Relaxed structures: GaAl3O6

In GaAl3O6, every Ga atom was replaced by Sc or In. Each began in the structure of GaAl3O6, and the atoms and the lattice relaxed within its symmetry.

GaAl3O6 (R-3), relaxed in LDA (CP2K):
{"group": "R-3", "cell": {"a": 4.844, "c": 13.428}, "sites": [["Al", "3b", 0, 0, 0.5], ["Al", "6c", 0, 0, 0.3078], ["Ga", "3a", 0, 0, 0], ["O", "18f", 0.0003, 0.3013, 0.409]]}

ScAl3O6 (R-3), relaxed in r2SCAN (our DFT code):
{"group": "R-3", "cell": {"a": 4.998, "c": 13.582}, "sites": [["Al", "3b", 0, 0, 0.5], ["Al", "6c", 0, 0, 0.3073], ["O", "18f", 0.0146, 0.7114, 0.4098], ["Sc", "3a", 0, 0, 0]]}

ScAl3O6 (R-3), relaxed in PBEsol (our DFT code):
{"group": "R-3", "cell": {"a": 4.999, "c": 13.611}, "sites": [["Al", "3b", 0, 0, 0.5], ["Al", "6c", 0, 0, 0.3074], ["O", "18f", 0.0127, 0.3025, 0.4097], ["Sc", "3a", 0, 0, 0]]}

ScAl3O6 (R-3), relaxed in LDA (CP2K):
{"group": "R-3", "cell": {"a": 4.952, "c": 13.472}, "sites": [["Al", "3b", 0, 0, 0.5], ["Al", "6c", 0, 0, 0.3074], ["O", "18f", 0.0127, 0.7105, 0.4097], ["Sc", "3a", 0, 0, 0]]}

InAl3O6 (R-3), held on the lattice of GaAl3O6, relaxed in r2SCAN (our DFT code):
{"group": "R-3", "cell": {"a": 4.871, "c": 13.513}, "sites": [["Al", "3b", 0, 0, 0.5], ["Al", "6c", 0, 0, 0.309], ["In", "3a", 0, 0, 0], ["O", "18f", 0.0249, 0.3074, 0.4121]]}

InAl3O6 (R-3), held on the lattice of GaAl3O6, relaxed in PBEsol (our DFT code):
{"group": "R-3", "cell": {"a": 4.883, "c": 13.561}, "sites": [["Al", "3b", 0, 0, 0.5], ["Al", "6c", 0, 0, 0.3092], ["In", "3a", 0, 0, 0], ["O", "18f", 0.0244, 0.7174, 0.4121]]}

InAl3O6 (R-3), held on the lattice of GaAl3O6, relaxed in LDA (CP2K):
{"group": "R-3", "cell": {"a": 4.844, "c": 13.427}, "sites": [["Al", "3b", 0, 0, 0.5], ["Al", "6c", 0, 0, 0.3095], ["In", "3a", 0, 0, 0], ["O", "18f", 0.0262, 0.3859, 0.0788]]}
